Relaxed structures: ZrTe

In ZrTe, one Te atom in 18 was replaced by Cl or Se. All runs used one cell of 36 atoms, in which the atoms and the lattice relaxed.

ZrTe (P-6m2), relaxed in HSE12:
{"group": "P-6m2", "cell": {"a": 3.767, "c": 3.849}, "sites": [["Te", "1d", "1/3", "2/3", 0.5], ["Zr", "1a", 0, 0, 0]]}

Cl substituting for Te in ZrTe (P-6m2), 1 in 18, relaxed in r2SCAN:
{"group": "R3m", "cell": {"a": 11.373, "c": 23.154}, "sites": [["Cl", "3a", 0, 0, 0.8057], ["Te", "3a", 0, 0, 0.1391], ["Te", "3a", 0, 0, 0.3053], ["Te", "3a", 0, 0, 0.4721], ["Te", "3a", 0, 0, 0.6388], ["Te", "3a", 0, 0, 0.9727], ["Te", "18c", 0.0009, 0.334, 0.6389], ["Te", "18c", 0.0018, 0.335, 0.4722], ["Zr", "9b", 0.1088, 0.2176, 0.8886], ["Zr", "9b", 0.1091, 0.2183, 0.7225], ["Zr", "9b", 0.1104, 0.5552, 0.8889], ["Zr", "9b", 0.1105, 0.5552, 0.0553], ["Zr", "9b", 0.1105, 0.5553, 0.2222], ["Zr", "9b", 0.111, 0.5555, 0.7224]]}

Cl substituting for Te in ZrTe (P-6m2), 1 in 18, relaxed in PBEsol:
{"group": "R3m", "cell": {"a": 11.165, "c": 23.057}, "sites": [["Cl", "3a", 0, 0, 0.8056], ["Te", "3a", 0, 0, 0.1393], ["Te", "3a", 0, 0, 0.3052], ["Te", "3a", 0, 0, 0.4719], ["Te", "3a", 0, 0, 0.6383], ["Te", "3a", 0, 0, 0.9732], ["Te", "18c", 0.0014, 0.3342, 0.6389], ["Te", "18c", 0.0015, 0.3346, 0.4722], ["Zr", "9b", 0.1079, 0.2158, 0.888], ["Zr", "9b", 0.1083, 0.2166, 0.7231], ["Zr", "9b", 0.1103, 0.5551, 0.889], ["Zr", "9b", 0.1104, 0.5552, 0.0552], ["Zr", "9b", 0.1106, 0.5553, 0.2221], ["Zr", "9b", 0.111, 0.5555, 0.7226]]}

Cl substituting for Te in ZrTe (P-6m2), 1 in 18, relaxed in HSE12:
{"group": "R3m", "cell": {"a": 11.269, "c": 23.0}, "sites": [["Cl", "3a", 0, 0, 0.8057], ["Te", "3a", 0, 0, 0.1391], ["Te", "3a", 0, 0, 0.3053], ["Te", "3a", 0, 0, 0.4721], ["Te", "3a", 0, 0, 0.6387], ["Te", "3a", 0, 0, 0.9728], ["Te", "18c", 0.0009, 0.334, 0.6389], ["Te", "18c", 0.0016, 0.3347, 0.4722], ["Zr", "9b", 0.1088, 0.2175, 0.8885], ["Zr", "9b", 0.1092, 0.2184, 0.7226], ["Zr", "9b", 0.1104, 0.5552, 0.8889], ["Zr", "9b", 0.1105, 0.5553, 0.2222], ["Zr", "9b", 0.1105, 0.5553, 0.0554], ["Zr", "9b", 0.111, 0.5555, 0.7224]]}

Cl substituting for Te in ZrTe (P-6m2), 1 in 18, relaxed in HSE06:
{"group": "R3m", "cell": {"a": 11.277, "c": 23.034}, "sites": [["Cl", "3a", 0, 0, 0.8057], ["Te", "3a", 0, 0, 0.1391], ["Te", "3a", 0, 0, 0.3053], ["Te", "3a", 0, 0, 0.4721], ["Te", "3a", 0, 0, 0.6387], ["Te", "3a", 0, 0, 0.9728], ["Te", "18c", 0.0009, 0.334, 0.6389], ["Te", "18c", 0.0015, 0.3347, 0.4722], ["Zr", "9b", 0.1087, 0.2174, 0.8885], ["Zr", "9b", 0.1091, 0.2182, 0.7226], ["Zr", "9b", 0.1104, 0.5552, 0.8889], ["Zr", "9b", 0.1105, 0.5553, 0.2222], ["Zr", "9b", 0.1105, 0.5553, 0.0554], ["Zr", "9b", 0.111, 0.5555, 0.7224]]}

Se substituting for Te in ZrTe (P-6m2), 1 in 18, relaxed in r2SCAN:
{"group": "R3m", "cell": {"a": 11.38, "c": 23.153}, "sites": [["Se", "3a", 0, 0, 0.8056], ["Te", "3a", 0, 0, 0.1393], ["Te", "3a", 0, 0, 0.3051], ["Te", "3a", 0, 0, 0.4718], ["Te", "3a", 0, 0, 0.6384], ["Te", "3a", 0, 0, 0.9732], ["Te", "18c", 0.0012, 0.334, 0.4722], ["Te", "18c", 0.0016, 0.3341, 0.6389], ["Zr", "9b", 0.1075, 0.215, 0.8873], ["Zr", "9b", 0.1077, 0.2155, 0.7238], ["Zr", "9b", 0.1102, 0.5551, 0.889], ["Zr", "9b", 0.1107, 0.5554, 0.0552], ["Zr", "9b", 0.1108, 0.5554, 0.7226], ["Zr", "9b", 0.111, 0.5555, 0.2221]]}

Se substituting for Te in ZrTe (P-6m2), 1 in 18, relaxed in PBEsol:
{"group": "R3m", "cell": {"a": 11.177, "c": 23.047}, "sites": [["Se", "3a", 0, 0, 0.8055], ["Te", "3a", 0, 0, 0.1393], ["Te", "3a", 0, 0, 0.3051], ["Te", "3a", 0, 0, 0.4718], ["Te", "3a", 0, 0, 0.6383], ["Te", "3a", 0, 0, 0.9733], ["Te", "18c", 0.0011, 0.3339, 0.4722], ["Te", "18c", 0.0017, 0.3342, 0.6389], ["Zr", "9b", 0.1075, 0.215, 0.8873], ["Zr", "9b", 0.1077, 0.2155, 0.7239], ["Zr", "9b", 0.1101, 0.555, 0.889], ["Zr", "9b", 0.1108, 0.5554, 0.0551], ["Zr", "9b", 0.1108, 0.5554, 0.7226], ["Zr", "9b", 0.1111, 0.5555, 0.2221]]}

Se substituting for Te in ZrTe (P-6m2), 1 in 18, relaxed in HSE12:
{"group": "R3m", "cell": {"a": 11.269, "c": 23.015}, "sites": [["Se", "3a", 0, 0, 0.8056], ["Te", "3a", 0, 0, 0.1393], ["Te", "3a", 0, 0, 0.3051], ["Te", "3a", 0, 0, 0.4718], ["Te", "3a", 0, 0, 0.6384], ["Te", "3a", 0, 0, 0.9732], ["Te", "18c", 0.0011, 0.3339, 0.4722], ["Te", "18c", 0.0016, 0.3341, 0.6389], ["Zr", "9b", 0.1077, 0.2153, 0.8873], ["Zr", "9b", 0.1079, 0.2157, 0.7238], ["Zr", "9b", 0.1103, 0.5551, 0.889], ["Zr", "9b", 0.1108, 0.5554, 0.0552], ["Zr", "9b", 0.1109, 0.5554, 0.7226], ["Zr", "9b", 0.1111, 0.2222, 0.5554]]}

Se substituting for Te in ZrTe (P-6m2), 1 in 18, relaxed in HSE06:
{"group": "R3m", "cell": {"a": 11.277, "c": 23.05}, "sites": [["Se", "3a", 0, 0, 0.8056], ["Te", "3a", 0, 0, 0.1393], ["Te", "3a", 0, 0, 0.3051], ["Te", "3a", 0, 0, 0.4718], ["Te", "3a", 0, 0, 0.6384], ["Te", "3a", 0, 0, 0.9732], ["Te", "18c", 0.0011, 0.3339, 0.4722], ["Te", "18c", 0.0016, 0.3341, 0.6389], ["Zr", "9b", 0.1076, 0.2153, 0.8873], ["Zr", "9b", 0.1078, 0.2157, 0.7238], ["Zr", "9b", 0.1102, 0.5551, 0.889], ["Zr", "9b", 0.1108, 0.5554, 0.0552], ["Zr", "9b", 0.1109, 0.5554, 0.7226], ["Zr", "9b", 0.1111, 0.5556, 0.2221]]}
